Relaxed structures: Ag2Se

Biaxial strain was applied to Ag2Se in the (001) plane. Positive strain is tensile. The atoms and the rest of the lattice relaxed, so that the only stress is the imposed one.

Ag2Se (P212121), relaxed in LDA (SIESTA) (doubtful: it relaxed to a cell whose proportions differ from the given one's by over 8%):
{"group": "P2_12_12_1", "cell": {"a": 4.557, "b": 6.89, "c": 7.167}, "sites": [["Ag", "4a", 0.0034, 0.2299, 0.8726], ["Ag", "4a", 0.1837, 0.6222, 0.0323], ["Se", "4a", 0.1208, 0.9943, 0.1789]]}

Ag2Se (P212121), -1.5% biaxial strain in the (001) plane, relaxed in r2SCAN (VASP):
{"group": "P2_12_12_1", "cell": {"a": 4.383, "b": 6.962, "c": 7.88}, "sites": [["Ag", "4a", 0.0361, 0.2348, 0.8776], ["Ag", "4a", 0.1883, 0.6163, 0.0597], ["Se", "4a", 0.1197, 0.9935, 0.1606]]}

Ag2Se (P212121), -1.5% biaxial strain in the (001) plane, relaxed in PBEsol (VASP):
{"group": "P2_12_12_1", "cell": {"a": 4.437, "b": 6.813, "c": 7.562}, "sites": [["Ag", "4a", 0.0269, 0.236, 0.8788], ["Ag", "4a", 0.1949, 0.6199, 0.052], ["Se", "4a", 0.1197, 0.9937, 0.1691]]}

Ag2Se (P212121), -1.5% biaxial strain in the (001) plane, relaxed in LDA (SIESTA) (doubtful: it relaxed to a cell whose proportions differ from the given one's by over 8%):
{"group": "P2_12_12_1", "cell": {"a": 4.489, "b": 6.787, "c": 7.344}, "sites": [["Ag", "4a", 0.0136, 0.2309, 0.8729], ["Ag", "4a", 0.1806, 0.6205, 0.0353], ["Se", "4a", 0.1188, 0.995, 0.1762]]}

Ag2Se (P212121), -0.75% biaxial strain in the (001) plane, relaxed in r2SCAN (VASP):
{"group": "P2_12_12_1", "cell": {"a": 4.416, "b": 7.015, "c": 7.776}, "sites": [["Ag", "4a", 0.0272, 0.2332, 0.8767], ["Ag", "4a", 0.1878, 0.6172, 0.0579], ["Se", "4a", 0.1203, 0.9931, 0.1616]]}

Ag2Se (P212121), -0.75% biaxial strain in the (001) plane, relaxed in PBEsol (VASP):
{"group": "P2_12_12_1", "cell": {"a": 4.47, "b": 6.865, "c": 7.445}, "sites": [["Ag", "4a", 0.0182, 0.2336, 0.8768], ["Ag", "4a", 0.1915, 0.6206, 0.0482], ["Se", "4a", 0.1204, 0.9935, 0.1702]]}

Ag2Se (P212121), -0.75% biaxial strain in the (001) plane, relaxed in LDA (SIESTA) (doubtful: it relaxed to a cell whose proportions differ from the given one's by over 8%):
{"group": "P2_12_12_1", "cell": {"a": 4.523, "b": 6.839, "c": 7.25}, "sites": [["Ag", "4a", 0.0081, 0.2303, 0.8725], ["Ag", "4a", 0.1815, 0.6212, 0.0332], ["Se", "4a", 0.1198, 0.9946, 0.1776]]}

Ag2Se (P212121), +0.75% biaxial strain in the (001) plane, relaxed in r2SCAN (VASP):
{"group": "P2_12_12_1", "cell": {"a": 4.483, "b": 7.121, "c": 7.575}, "sites": [["Ag", "4a", 0.0107, 0.2293, 0.874], ["Ag", "4a", 0.1858, 0.6193, 0.0539], ["Se", "4a", 0.1213, 0.9932, 0.163]]}

Ag2Se (P212121), +0.75% biaxial strain in the (001) plane, relaxed in PBEsol (VASP):
{"group": "P2_12_12_1", "cell": {"a": 4.538, "b": 6.969, "c": 7.242}, "sites": [["Ag", "4a", 0.004, 0.2296, 0.8736], ["Ag", "4a", 0.1878, 0.6222, 0.0424], ["Se", "4a", 0.1214, 0.9937, 0.172]]}

Ag2Se (P212121), +0.75% biaxial strain in the (001) plane, relaxed in LDA (SIESTA) (doubtful: it relaxed to a cell whose proportions differ from the given one's by over 8%):
{"group": "P2_12_12_1", "cell": {"a": 4.592, "b": 6.942, "c": 7.088}, "sites": [["Ag", "4a", 0.0008, 0.7296, 0.6272], ["Ag", "4a", 0.1859, 0.6229, 0.0317], ["Se", "4a", 0.1217, 0.9939, 0.1799]]}

Ag2Se (P212121), +1.5% biaxial strain in the (001) plane, relaxed in r2SCAN (VASP):
{"group": "P2_12_12_1", "cell": {"a": 4.516, "b": 7.174, "c": 7.482}, "sites": [["Ag", "4a", 0.0032, 0.227, 0.8726], ["Ag", "4a", 0.1851, 0.6207, 0.0521], ["Se", "4a", 0.1216, 0.9936, 0.1635]]}

Ag2Se (P212121), +1.5% biaxial strain in the (001) plane, relaxed in PBEsol (VASP):
{"group": "P2_12_12_1", "cell": {"a": 4.572, "b": 7.02, "c": 7.16}, "sites": [["Ag", "4a", 0.0018, 0.7279, 0.6272], ["Ag", "4a", 0.188, 0.6233, 0.0412], ["Se", "4a", 0.1219, 0.9939, 0.1725]]}

Ag2Se (P212121), +1.5% biaxial strain in the (001) plane, relaxed in LDA (SIESTA) (doubtful: it relaxed to a cell whose proportions differ from the given one's by over 8%):
{"group": "P2_12_12_1", "cell": {"a": 4.626, "b": 6.994, "c": 7.017}, "sites": [["Ag", "4a", 0.0045, 0.7296, 0.6266], ["Ag", "4a", 0.1886, 0.6235, 0.0318], ["Se", "4a", 0.1226, 0.9934, 0.1807]]}

Ag2Se (P212121), +1.5% biaxial strain in the (001) plane, other dimensions held, relaxed in r2SCAN (VASP):
{"group": "P2_12_12_1", "cell": {"a": 4.516, "b": 7.174, "c": 7.673}, "sites": [["Ag", "4a", 0.0103, 0.23, 0.8777], ["Ag", "4a", 0.1933, 0.6205, 0.0606], ["Se", "4a", 0.12, 0.9929, 0.1607]]}

Ag2Se (P212121), +1.5% biaxial strain in the (001) plane, other dimensions held, relaxed in PBEsol (VASP):
{"group": "P2_12_12_1", "cell": {"a": 4.572, "b": 7.02, "c": 7.338}, "sites": [["Ag", "4a", 0.0047, 0.2308, 0.8773], ["Ag", "4a", 0.196, 0.6231, 0.05], ["Se", "4a", 0.121, 0.9932, 0.1697]]}

Ag2Se (P212121), +1.5% biaxial strain in the (001) plane, other dimensions held, relaxed in LDA (SIESTA) (doubtful: it relaxed to a cell whose proportions differ from the given one's by over 8%):
{"group": "P2_12_12_1", "cell": {"a": 4.626, "b": 6.994, "c": 7.166}, "sites": [["Ag", "4a", 0.0006, 0.7297, 0.6262], ["Ag", "4a", 0.1889, 0.6229, 0.0358], ["Se", "4a", 0.1219, 0.9937, 0.1778]]}
